AlInSe2 (Cm)

AlInSe2 was derived from ScInSe2 (R3m) by replacing Sc by Al.

We optimised the atoms and lattice with plane-wave r2SCAN in our DFT code, keeping the symmetry. We then ran RPA@r2SCAN (VASP) on the result. For comparison we relaxed it with the hybrid HSE06 (our DFT code) and PBEsol (our DFT code).

Computing times, on virtual CPUs of a shared AMD EPYC server
Method | k-points | One run
r2SCAN (our DFT code) | 12×12×12 | 4.2 min on 1 CPU
r2SCAN (VASP) | 12×12×12 | not given
PBEsol (our DFT code) | 12×12×12 | 2.6 min on 1 CPU
r2SCAN+SOC (our DFT code) | 12×12×12 | 2.1 min on 4 CPUs
HSE06 (our DFT code) | 11×11×11 | 81 s on 12 CPUs
r2SCAN0 (VASP) | 4×4×4 | not given
RPA@r2SCAN (VASP) | n/a | not given
One run is the wall time to compute the 4-atom cell from scratch, at fixed geometry with those k-points, plus any analysis of its bands, orbitals and charges, which differs between methods. Semilocal runs correct the energies, forces and stresses of r2SCAN0 (VASP) for a coarse k-mesh, and a single run's time leaves them out. The RPA's time for a cell covers about twenty starts of its program, on the primitive cell and several k-meshes, which count as one run.

To within 0.02 Å, the relaxed crystal has the higher symmetry R3m. In a test of crystals so near a higher symmetry, about one in twenty had stopped over 1 meV per atom short of its minimum. The RPA's numerical error is about 5 meV per atom in a crystal with a clear gap and 15 in one without, or at times three times that, so it doesn't resolve smaller differences.

The crystal is monoclinic (Cm). Its primitive cell in extended XYZ format, in Å:
4
Lattice="1.8714 -3.2413 0 1.8713 3.2412 -0.0001 0 -2.1609 7.6981" pbc="T T T"
Al 1.871 1.08 7.694
Se 1.871 -1.081 6.268
Se 1.871 -1.081 1.382
In 1.872 1.081 3.859

Al has 6 Se at 2.57 to 2.59 Å.

At 0 K, r2SCAN finds no imaginary vibration at the zone centre.

Band gap (eV): r2SCAN gives 0.00, HSE06 gives 0.15, PBEsol gives 0.00
Formation energy (eV/atom): r2SCAN gives −0.707, HSE06 gives −0.696, PBEsol gives −0.613, RPA@r2SCAN gives −0.790
Volume per atom (Å³): r2SCAN gives 23.35, HSE06 gives 23.27, PBEsol gives 22.55
Bulk modulus (GPa): PBEsol gives 51
Shear modulus (GPa): PBEsol gives 29
Debye temperature from elasticity (K): PBEsol gives 270

It has no band gap in r2SCAN. r2SCAN0 typically makes a semiconductor's gap 0.7 eV too wide. The hybrid r2SCAN0 in the program VASP disagrees on the band gap, giving 1.14 eV.